Relaxed structures: Y4BiTe3

One point defect at a time was put into Y4BiTe3: Bi vacancy; Te-on-Bi antisite. The perfect cell has 32 atoms. Its lattice was held, and the atoms relaxed.

A neutral Bi vacancy in Y4BiTe3 (Cmmm), 32-atom cell, relaxed in r2SCAN (VASP):
{"group": "Immm", "cell": {"a": 8.771, "b": 12.408, "c": 17.564}, "sites": [["Bi", "2d", 0, 0.5, 0], ["Bi", "4j", 0, 0.5, 0.2519], ["Te", "2a", 0, 0, 0], ["Te", "2c", 0, 0, 0.5], ["Te", "4i", 0, 0, 0.2407], ["Te", "16o", 0.2468, 0.2507, 0.1258], ["Y", "4g", 0, 0.2456, 0], ["Y", "4h", 0, 0.2662, 0.5], ["Y", "8l", 0, 0.2535, 0.2536], ["Y", "8m", 0.2118, 0.5, 0.3957], ["Y", "8m", 0.2494, 0, 0.373]]}

A neutral Bi vacancy in Y4BiTe3 (Cmmm), 32-atom cell, relaxed in PBEsol (VASP):
{"group": "Immm", "cell": {"a": 8.653, "b": 12.238, "c": 17.323}, "sites": [["Bi", "2d", 0, 0.5, 0], ["Bi", "4j", 0, 0.5, 0.2528], ["Te", "2a", 0, 0, 0], ["Te", "2c", 0, 0, 0.5], ["Te", "4i", 0, 0, 0.2418], ["Te", "16o", 0.2486, 0.2498, 0.375], ["Y", "4g", 0, 0.2449, 0], ["Y", "4h", 0, 0.25, 0.5], ["Y", "8l", 0, 0.2503, 0.2485], ["Y", "8m", 0.2414, 0.5, 0.3835], ["Y", "8m", 0.247, 0, 0.3728]]}

A neutral Te-on-Bi antisite in Y4BiTe3 (Cmmm), 32-atom cell, relaxed in r2SCAN (VASP):
{"group": "Immm", "cell": {"a": 8.771, "b": 12.408, "c": 17.564}, "sites": [["Bi", "2d", 0, 0.5, 0], ["Bi", "4j", 0, 0.5, 0.2512], ["Te", "2a", 0, 0, 0], ["Te", "2b", 0, 0.5, 0.5], ["Te", "2c", 0, 0, 0.5], ["Te", "4i", 0, 0, 0.2499], ["Te", "16o", 0.2491, 0.2501, 0.3751], ["Y", "4g", 0, 0.2492, 0], ["Y", "4h", 0, 0.2503, 0.5], ["Y", "8l", 0, 0.2496, 0.249], ["Y", "8m", 0.2482, 0, 0.1244], ["Y", "8m", 0.249, 0.5, 0.1256]]}

A neutral Te-on-Bi antisite in Y4BiTe3 (Cmmm), 32-atom cell, relaxed in PBEsol (VASP):
{"group": "Immm", "cell": {"a": 8.653, "b": 12.238, "c": 17.323}, "sites": [["Bi", "2d", 0, 0.5, 0], ["Bi", "4j", 0, 0.5, 0.2509], ["Te", "2a", 0, 0, 0], ["Te", "2b", 0, 0.5, 0.5], ["Te", "2c", 0, 0, 0.5], ["Te", "4i", 0, 0, 0.2494], ["Te", "16o", 0.2494, 0.2501, 0.375], ["Y", "4g", 0, 0.2483, 0], ["Y", "4h", 0, 0.2497, 0.5], ["Y", "8l", 0, 0.2487, 0.2494], ["Y", "8m", 0.2475, 0, 0.1241], ["Y", "8m", 0.2484, 0, 0.3745]]}
